Relaxed structures: Y2ScInO

One point defect at a time was put into Y2ScInO: O vacancy; Y-on-In antisite. The perfect cell has 30 atoms. Its lattice was held, and the atoms relaxed.

Y2ScInO (P4/mmm), relaxed in PBEsol (Quantum ESPRESSO):
{"group": "P4/mmm", "cell": {"a": 4.739, "c": 4.396}, "sites": [["In", "1c", 0.5, 0.5, 0], ["O", "1b", 0, 0, 0.5], ["Sc", "1a", 0, 0, 0], ["Y", "2e", 0, 0.5, 0.5]]}

A neutral O vacancy in Y2ScInO (P4/mmm), 30-atom cell, relaxed in r2SCAN (VASP):
{"group": "I4/mmm", "cell": {"a": 6.79, "c": 26.625}, "sites": [["In", "4d", 0, 0.5, 0.25], ["In", "8g", 0, 0.5, 0.084], ["O", "2b", 0, 0, 0.5], ["O", "4e", 0, 0, 0.1693], ["O", "4e", 0, 0, 0.3338], ["Sc", "4e", 0, 0, 0.0868], ["Sc", "4e", 0, 0, 0.2507], ["Sc", "4e", 0, 0, 0.4171], ["Y", "8h", 0.2495, 0.2495, 0], ["Y", "16m", 0.2498, 0.2498, 0.1677]]}

A neutral O vacancy in Y2ScInO (P4/mmm), 30-atom cell, relaxed in PBEsol (Quantum ESPRESSO):
{"group": "I4/mmm", "cell": {"a": 6.702, "c": 26.378}, "sites": [["In", "4d", 0, 0.5, 0.25], ["In", "8g", 0, 0.5, 0.0839], ["O", "2b", 0, 0, 0.5], ["O", "4e", 0, 0, 0.1691], ["O", "4e", 0, 0, 0.3338], ["Sc", "4e", 0, 0, 0.0868], ["Sc", "4e", 0, 0, 0.2506], ["Sc", "4e", 0, 0, 0.4171], ["Y", "8h", 0.2496, 0.2496, 0], ["Y", "16m", 0.2498, 0.2498, 0.1675]]}

A neutral Y-on-In antisite in Y2ScInO (P4/mmm), 30-atom cell, relaxed in r2SCAN (VASP):
{"group": "I4/mmm", "cell": {"a": 6.79, "c": 26.625}, "sites": [["In", "2b", 0, 0, 0.5], ["In", "4e", 0, 0, 0.1672], ["In", "4e", 0, 0, 0.3324], ["O", "4d", 0, 0.5, 0.25], ["O", "8g", 0, 0.5, 0.0859], ["Sc", "4c", 0, 0.5, 0], ["Sc", "8g", 0, 0.5, 0.168], ["Y", "2a", 0, 0, 0], ["Y", "8f", 0.25, 0.25, 0.25], ["Y", "16m", 0.2486, 0.2486, 0.4151]]}

A neutral Y-on-In antisite in Y2ScInO (P4/mmm), 30-atom cell, relaxed in PBEsol (Quantum ESPRESSO):
{"group": "I4/mmm", "cell": {"a": 6.702, "c": 26.378}, "sites": [["In", "2b", 0, 0, 0.5], ["In", "4e", 0, 0, 0.167], ["In", "4e", 0, 0, 0.3325], ["O", "4d", 0, 0.5, 0.25], ["O", "8g", 0, 0.5, 0.0852], ["Sc", "4c", 0, 0.5, 0], ["Sc", "8g", 0, 0.5, 0.1677], ["Y", "2a", 0, 0, 0], ["Y", "8f", 0.25, 0.25, 0.25], ["Y", "16m", 0.248, 0.248, 0.4153]]}
